Relaxed structures: GeBi4Te7

A uniaxial stress strained GeBi4Te7 along [11-20]. Positive strain is tensile. Indices refer to the conventional cell of the ordered crystal (P-3m1). The atoms and the rest of the lattice relaxed, so that the only stress is the imposed one.

GeBi4Te7 (P-3m1), +1.2% uniaxial strain along [11-20], relaxed in rev-vdW-DF2 (VASP):
{"group": "C2/m", "cell": {"a": 7.583, "b": 4.442, "c": 23.86, "beta": 90.41}, "sites": [["Bi", "4i", 0.1662, 0.5, 0.8444], ["Bi", "4i", 0.1666, 0.5, 0.5857], ["Ge", "2a", 0, 0, 0], ["Te", "2c", 0, 0, 0.5], ["Te", "4i", 0.0005, 0, 0.2287], ["Te", "4i", 0.1667, 0.5, 0.3411], ["Te", "4i", 0.167, 0.5, 0.0689]]}

GeBi4Te7 (P-3m1), +2.4% uniaxial strain along [11-20], relaxed in rev-vdW-DF2 (VASP):
{"group": "C2/m", "cell": {"a": 7.561, "b": 4.495, "c": 23.745, "beta": 90.86}, "sites": [["Bi", "4i", 0.1656, 0.5, 0.8443], ["Bi", "4i", 0.1666, 0.5, 0.5858], ["Ge", "2a", 0, 0, 0], ["Te", "2c", 0, 0, 0.5], ["Te", "4i", 0.0011, 0, 0.2287], ["Te", "4i", 0.1667, 0.5, 0.3411], ["Te", "4i", 0.1674, 0.5, 0.069]]}

GeBi4Te7 (P-3m1), +3.6% uniaxial strain along [11-20], relaxed in rev-vdW-DF2 (VASP):
{"group": "C2/m", "cell": {"a": 7.541, "b": 4.547, "c": 23.625, "beta": 91.28}, "sites": [["Bi", "4i", 0.1649, 0.5, 0.8441], ["Bi", "4i", 0.1666, 0.5, 0.5859], ["Ge", "2a", 0, 0, 0], ["Te", "2c", 0, 0, 0.5], ["Te", "4i", 0.0016, 0, 0.2289], ["Te", "4i", 0.1668, 0.5, 0.3411], ["Te", "4i", 0.1678, 0.5, 0.0691]]}

GeBi4Te7 (P-3m1), +3.6% uniaxial strain along [11-20], other dimensions held, relaxed in rev-vdW-DF2 (VASP):
{"group": "C2/m", "cell": {"a": 7.603, "b": 4.547, "c": 23.985, "beta": 90.0}, "sites": [["Bi", "4i", 0.164, 0.5, 0.415], ["Bi", "4i", 0.1701, 0.5, 0.1546], ["Ge", "2a", 0, 0, 0], ["Te", "2c", 0, 0, 0.5], ["Te", "4i", 0.0063, 0, 0.2264], ["Te", "4i", 0.1657, 0.5, 0.9314], ["Te", "4i", 0.1724, 0.5, 0.6569]]}
